Relaxed structures: HfZrC2

In HfZrC2, one Zr atom in 9 (site 2 of 3) was replaced by Sc, Ti or Ta. All runs used one cell of 36 atoms, in which the atoms and the lattice relaxed.

HfZrC2 (P3m1), relaxed in r2SCAN:
{"group": "P3m1", "cell": {"a": 3.307, "c": 16.199}, "sites": [["C", "1a", 0, 0, 0.2481], ["C", "1a", 0, 0, 0.7503], ["C", "1b", "1/3", "2/3", 0.0837], ["C", "1b", "1/3", "2/3", 0.5814], ["C", "1c", "2/3", "1/3", 0.4173], ["C", "1c", "2/3", "1/3", 0.9193], ["Hf", "1a", 0, 0, 0.0012], ["Hf", "1a", 0, 0, 0.4994], ["Hf", "1c", "2/3", "1/3", 0.1661], ["Zr", "1b", "1/3", "2/3", 0.3328], ["Zr", "1b", "1/3", "2/3", 0.8345], ["Zr", "1c", "2/3", "1/3", 0.666]]}

HfZrC2 (P3m1), relaxed in PBEsol:
{"group": "P3m1", "cell": {"a": 3.28, "c": 16.069}, "sites": [["C", "1a", 0, 0, 0.2482], ["C", "1a", 0, 0, 0.7503], ["C", "1b", "1/3", "2/3", 0.4173], ["C", "1b", "1/3", "2/3", 0.919], ["C", "1c", "2/3", "1/3", 0.0836], ["C", "1c", "2/3", "1/3", 0.5816], ["Hf", "1a", 0, 0, 0.0011], ["Hf", "1a", 0, 0, 0.4994], ["Hf", "1b", "1/3", "2/3", 0.1661], ["Zr", "1b", "1/3", "2/3", 0.6661], ["Zr", "1c", "2/3", "1/3", 0.3328], ["Zr", "1c", "2/3", "1/3", 0.8345]]}

HfZrC2 (P3m1), relaxed in r2SCAN+rVV10:
{"group": "P3m1", "cell": {"a": 3.3, "c": 16.168}, "sites": [["C", "1a", 0, 0, 0.2497], ["C", "1a", 0, 0, 0.752], ["C", "1b", "1/3", "2/3", 0.0807], ["C", "1b", "1/3", "2/3", 0.5827], ["C", "1c", "2/3", "1/3", 0.4186], ["C", "1c", "2/3", "1/3", 0.9163], ["Hf", "1a", 0, 0, 0.5006], ["Hf", "1a", 0, 0, 0.9988], ["Hf", "1b", "1/3", "2/3", 0.834], ["Zr", "1b", "1/3", "2/3", 0.334], ["Zr", "1c", "2/3", "1/3", 0.1654], ["Zr", "1c", "2/3", "1/3", 0.6673]]}

HfZrC2 (P3m1), relaxed in HSE06:
{"group": "P3m1", "cell": {"a": 3.3, "c": 16.162}, "sites": [["C", "1a", 0, 0, 0.2498], ["C", "1a", 0, 0, 0.7513], ["C", "1b", "1/3", "2/3", 0.418], ["C", "1b", "1/3", "2/3", 0.9164], ["C", "1c", "2/3", "1/3", 0.0816], ["C", "1c", "2/3", "1/3", 0.5829], ["Hf", "1a", 0, 0, 0.5004], ["Hf", "1a", 0, 0, 0.9991], ["Hf", "1c", "2/3", "1/3", 0.8338], ["Zr", "1b", "1/3", "2/3", 0.1658], ["Zr", "1b", "1/3", "2/3", 0.6671], ["Zr", "1c", "2/3", "1/3", 0.3338]]}

Sc substituting for Zr (site 2 of 3) in HfZrC2 (P3m1), 1 in 9, relaxed in r2SCAN:
{"group": "P31m", "cell": {"a": 5.723, "c": 16.197}, "sites": [["C", "1a", 0, 0, 0.4174], ["C", "1a", 0, 0, 0.9193], ["C", "2b", "1/3", "2/3", 0.4171], ["C", "2b", "1/3", "2/3", 0.9195], ["C", "3c", 0, 0.3334, 0.0837], ["C", "3c", 0, 0.3354, 0.5809], ["C", "3c", 0, 0.6643, 0.7508], ["C", "3c", 0, 0.6666, 0.248], ["Hf", "1a", 0, 0, 0.1661], ["Hf", "2b", "1/3", "2/3", 0.1661], ["Hf", "3c", 0, 0.6664, 0.0008], ["Hf", "3c", 0, 0.6674, 0.5004], ["Sc", "1a", 0, 0, 0.666], ["Zr", "2b", "1/3", "2/3", 0.666], ["Zr", "3c", 0, 0.3327, 0.8335], ["Zr", "3c", 0, 0.3336, 0.3332]]}

Sc substituting for Zr (site 2 of 3) in HfZrC2 (P3m1), 1 in 9, relaxed in PBEsol:
{"group": "P31m", "cell": {"a": 5.675, "c": 16.064}, "sites": [["C", "1a", 0, 0, 0.4174], ["C", "1a", 0, 0, 0.919], ["C", "2b", "1/3", "2/3", 0.4172], ["C", "2b", "1/3", "2/3", 0.9191], ["C", "3c", 0, 0.3334, 0.0836], ["C", "3c", 0, 0.3347, 0.5813], ["C", "3c", 0, 0.665, 0.7505], ["C", "3c", 0, 0.6666, 0.2482], ["Hf", "1a", 0, 0, 0.1661], ["Hf", "2b", "1/3", "2/3", 0.1661], ["Hf", "3c", 0, 0.6665, 0.0007], ["Hf", "3c", 0, 0.6673, 0.5003], ["Sc", "1a", 0, 0, 0.666], ["Zr", "2b", "1/3", "2/3", 0.6661], ["Zr", "3c", 0, 0.3328, 0.8336], ["Zr", "3c", 0, 0.3335, 0.3332]]}

Sc substituting for Zr (site 2 of 3) in HfZrC2 (P3m1), 1 in 9, relaxed in r2SCAN+rVV10:
{"group": "P31m", "cell": {"a": 5.711, "c": 16.164}, "sites": [["C", "1a", 0, 0, 0.4174], ["C", "1a", 0, 0, 0.9193], ["C", "2b", "1/3", "2/3", 0.4171], ["C", "2b", "1/3", "2/3", 0.9195], ["C", "3c", 0, 0.3334, 0.0837], ["C", "3c", 0, 0.3352, 0.5809], ["C", "3c", 0, 0.6644, 0.7507], ["C", "3c", 0, 0.6666, 0.248], ["Hf", "1a", 0, 0, 0.1661], ["Hf", "2b", "1/3", "2/3", 0.1661], ["Hf", "3c", 0, 0.6664, 0.0008], ["Hf", "3c", 0, 0.6674, 0.5004], ["Sc", "1a", 0, 0, 0.666], ["Zr", "2b", "1/3", "2/3", 0.666], ["Zr", "3c", 0, 0.3327, 0.8336], ["Zr", "3c", 0, 0.3336, 0.3332]]}

Sc substituting for Zr (site 2 of 3) in HfZrC2 (P3m1), 1 in 9, relaxed in HSE06:
{"group": "P31m", "cell": {"a": 5.712, "c": 16.163}, "sites": [["C", "1a", 0, 0, 0.417], ["C", "1a", 0, 0, 0.9185], ["C", "2b", "1/3", "2/3", 0.4167], ["C", "2b", "1/3", "2/3", 0.9188], ["C", "3c", 0, 0.3334, 0.0836], ["C", "3c", 0, 0.3357, 0.5814], ["C", "3c", 0, 0.6639, 0.7508], ["C", "3c", 0, 0.6666, 0.2486], ["Hf", "1a", 0, 0, 0.1662], ["Hf", "2b", "1/3", "2/3", 0.1662], ["Hf", "3c", 0, 0.6664, 0.0004], ["Hf", "3c", 0, 0.6673, 0.5006], ["Sc", "1a", 0, 0, 0.6661], ["Zr", "2b", "1/3", "2/3", 0.6662], ["Zr", "3c", 0, 0.3328, 0.8332], ["Zr", "3c", 0, 0.3336, 0.3334]]}

Ti substituting for Zr (site 2 of 3) in HfZrC2 (P3m1), 1 in 9, relaxed in r2SCAN:
{"group": "P31m", "cell": {"a": 5.705, "c": 16.133}, "sites": [["C", "1a", 0, 0, 0.419], ["C", "1a", 0, 0, 0.9176], ["C", "2b", "1/3", "2/3", 0.4187], ["C", "2b", "1/3", "2/3", 0.9179], ["C", "3c", 0, 0.3269, 0.5839], ["C", "3c", 0, "1/3", 0.0832], ["C", "3c", 0, 0.6667, 0.2486], ["C", "3c", 0, 0.6736, 0.7478], ["Hf", "1a", 0, 0, 0.1661], ["Hf", "2b", "1/3", "2/3", 0.1661], ["Hf", "3c", 0, 0.6667, 0.0002], ["Hf", "3c", 0, 0.6675, 0.5014], ["Ti", "1a", 0, 0, 0.6662], ["Zr", "2b", "1/3", "2/3", 0.666], ["Zr", "3c", 0, 0.3328, 0.8326], ["Zr", "3c", 0, 0.3333, 0.3337]]}

Ti substituting for Zr (site 2 of 3) in HfZrC2 (P3m1), 1 in 9, relaxed in PBEsol:
{"group": "P31m", "cell": {"a": 5.658, "c": 16.005}, "sites": [["C", "1a", 0, 0, 0.4189], ["C", "1a", 0, 0, 0.9174], ["C", "2b", "1/3", "2/3", 0.4187], ["C", "2b", "1/3", "2/3", 0.9176], ["C", "3c", 0, 0.3267, 0.5842], ["C", "3c", 0, 0.3333, 0.0831], ["C", "3c", 0, 0.6667, 0.2487], ["C", "3c", 0, 0.6738, 0.7476], ["Hf", "1a", 0, 0, 0.1661], ["Hf", "2b", "1/3", "2/3", 0.1661], ["Hf", "3c", 0, 0.6668, 0.0001], ["Hf", "3c", 0, 0.6672, 0.5015], ["Ti", "1a", 0, 0, 0.6662], ["Zr", "2b", "1/3", "2/3", 0.666], ["Zr", "3c", 0, 0.333, 0.8325], ["Zr", "3c", 0, 0.3332, 0.3338]]}

Ti substituting for Zr (site 2 of 3) in HfZrC2 (P3m1), 1 in 9, relaxed in r2SCAN+rVV10:
{"group": "P31m", "cell": {"a": 5.693, "c": 16.102}, "sites": [["C", "1a", 0, 0, 0.419], ["C", "1a", 0, 0, 0.9177], ["C", "2b", "1/3", "2/3", 0.4187], ["C", "2b", "1/3", "2/3", 0.9179], ["C", "3c", 0, 0.3268, 0.5839], ["C", "3c", 0, "1/3", 0.0832], ["C", "3c", 0, 0.6667, 0.2485], ["C", "3c", 0, 0.6737, 0.7477], ["Hf", "1a", 0, 0, 0.166], ["Hf", "2b", "1/3", "2/3", 0.166], ["Hf", "3c", 0, 0.6667, 0.0003], ["Hf", "3c", 0, 0.6674, 0.5014], ["Ti", "1a", 0, 0, 0.6662], ["Zr", "2b", "1/3", "2/3", 0.666], ["Zr", "3c", 0, 0.3328, 0.8326], ["Zr", "3c", 0, 0.3333, 0.3337]]}

Ti substituting for Zr (site 2 of 3) in HfZrC2 (P3m1), 1 in 9, relaxed in HSE06:
{"group": "P31m", "cell": {"a": 5.693, "c": 16.095}, "sites": [["C", "1a", 0, 0, 0.4188], ["C", "1a", 0, 0, 0.9168], ["C", "2b", "1/3", "2/3", 0.4185], ["C", "2b", "1/3", "2/3", 0.917], ["C", "3c", 0, 0.3265, 0.5846], ["C", "3c", 0, 0.3333, 0.083], ["C", "3c", 0, 0.6667, 0.2492], ["C", "3c", 0, 0.674, 0.7476], ["Hf", "1a", 0, 0, 0.1662], ["Hf", "2b", "1/3", "2/3", 0.1662], ["Hf", "3c", 0, 0.6667, 0.9999], ["Hf", "3c", 0, 0.6673, 0.5015], ["Ti", "1a", 0, 0, 0.6664], ["Zr", "2b", "1/3", "2/3", 0.6662], ["Zr", "3c", 0, 0.3328, 0.8323], ["Zr", "3c", 0, 0.3333, 0.3339]]}

Ta substituting for Zr (site 2 of 3) in HfZrC2 (P3m1), 1 in 9, relaxed in r2SCAN:
{"group": "P31m", "cell": {"a": 5.708, "c": 16.142}, "sites": [["C", "1a", 0, 0, 0.419], ["C", "1a", 0, 0, 0.9176], ["C", "2b", "1/3", "2/3", 0.419], ["C", "2b", "1/3", "2/3", 0.9176], ["C", "3c", 0, 0.3255, 0.5843], ["C", "3c", 0, 0.3334, 0.0831], ["C", "3c", 0, 0.6666, 0.2486], ["C", "3c", 0, 0.6753, 0.7474], ["Hf", "1a", 0, 0, 0.166], ["Hf", "2b", "1/3", "2/3", 0.166], ["Hf", "3c", 0, 0.6666, 0.5002], ["Hf", "3c", 0, 0.667, 0.0009], ["Ta", "1a", 0, 0, 0.6663], ["Zr", "2b", "1/3", "2/3", 0.666], ["Zr", "3c", 0, 0.333, 0.333], ["Zr", "3c", 0, 0.3335, 0.8338]]}

Ta substituting for Zr (site 2 of 3) in HfZrC2 (P3m1), 1 in 9, relaxed in PBEsol:
{"group": "P31m", "cell": {"a": 5.664, "c": 16.011}, "sites": [["C", "1a", 0, 0, 0.4188], ["C", "1a", 0, 0, 0.9175], ["C", "2b", "1/3", "2/3", 0.4188], ["C", "2b", "1/3", "2/3", 0.9176], ["C", "3c", 0, 0.326, 0.5843], ["C", "3c", 0, 0.3334, 0.0831], ["C", "3c", 0, 0.6666, 0.2487], ["C", "3c", 0, 0.6746, 0.7476], ["Hf", "1a", 0, 0, 0.1661], ["Hf", "2b", "1/3", "2/3", 0.1661], ["Hf", "3c", 0, 0.6663, 0.5003], ["Hf", "3c", 0, 0.667, 0.0007], ["Ta", "1a", 0, 0, 0.6663], ["Zr", "2b", "1/3", "2/3", 0.6661], ["Zr", "3c", 0, 0.333, 0.3331], ["Zr", "3c", 0, 0.3337, 0.8336]]}

Ta substituting for Zr (site 2 of 3) in HfZrC2 (P3m1), 1 in 9, relaxed in r2SCAN+rVV10:
{"group": "P31m", "cell": {"a": 5.697, "c": 16.11}, "sites": [["C", "1a", 0, 0, 0.419], ["C", "1a", 0, 0, 0.9176], ["C", "2b", "1/3", "2/3", 0.419], ["C", "2b", "1/3", "2/3", 0.9177], ["C", "3c", 0, 0.3255, 0.5842], ["C", "3c", 0, 0.3334, 0.0831], ["C", "3c", 0, 0.6666, 0.2486], ["C", "3c", 0, 0.6752, 0.7474], ["Hf", "1a", 0, 0, 0.166], ["Hf", "2b", "1/3", "2/3", 0.166], ["Hf", "3c", 0, 0.6665, 0.5002], ["Hf", "3c", 0, 0.667, 0.0009], ["Ta", "1a", 0, 0, 0.6663], ["Zr", "2b", "1/3", "2/3", 0.666], ["Zr", "3c", 0, 0.333, 0.333], ["Zr", "3c", 0, 0.3335, 0.8338]]}

Ta substituting for Zr (site 2 of 3) in HfZrC2 (P3m1), 1 in 9, relaxed in HSE06:
{"group": "P31m", "cell": {"a": 5.696, "c": 16.109}, "sites": [["C", "1a", 0, 0, 0.4187], ["C", "1a", 0, 0, 0.9168], ["C", "2b", "1/3", "2/3", 0.4187], ["C", "2b", "1/3", "2/3", 0.9168], ["C", "3c", 0, 0.3257, 0.5848], ["C", "3c", 0, 0.3334, 0.083], ["C", "3c", 0, 0.6666, 0.2492], ["C", "3c", 0, 0.675, 0.7474], ["Hf", "1a", 0, 0, 0.1662], ["Hf", "2b", "1/3", "2/3", 0.1662], ["Hf", "3c", 0, 0.6665, 0.5002], ["Hf", "3c", 0, 0.667, 0.0006], ["Ta", "1a", 0, 0, 0.6665], ["Zr", "2b", "1/3", "2/3", 0.6662], ["Zr", "3c", 0, 0.333, 0.3331], ["Zr", "3c", 0, 0.3335, 0.8336]]}
